Relaxed structures: CuScO2

In CuScO2, every Sc atom was replaced by In or Au. Each began in the structure of CuScO2, and the atoms and the lattice relaxed within its symmetry.

CuScO2 (R-3m), relaxed in PBEsol (GPAW):
{"group": "R-3m", "cell": {"a": 3.198, "c": 17.047}, "sites": [["Cu", "3a", 0, 0, 0], ["O", "6c", 0, 0, 0.1073], ["Sc", "3b", 0, 0, 0.5]]}

CuAuO2 (R-3m), unstable to distortion according to a learned potential, relaxed in PBEsol (GPAW):
{"group": "R-3m", "cell": {"a": 3.497, "c": 16.185}, "sites": [["Au", "3b", 0, 0, 0.5], ["Cu", "3a", 0, 0, 0], ["O", "6c", 0, 0, 0.1111]]}

CuAuO2 (R-3m), held on the lattice of CuScO2, relaxed in PBEsol (GPAW):
{"group": "R-3m", "cell": {"a": 3.198, "c": 17.047}, "sites": [["Au", "3b", 0, 0, 0.5], ["Cu", "3a", 0, 0, 0], ["O", "6c", 0, 0, 0.1038]]}
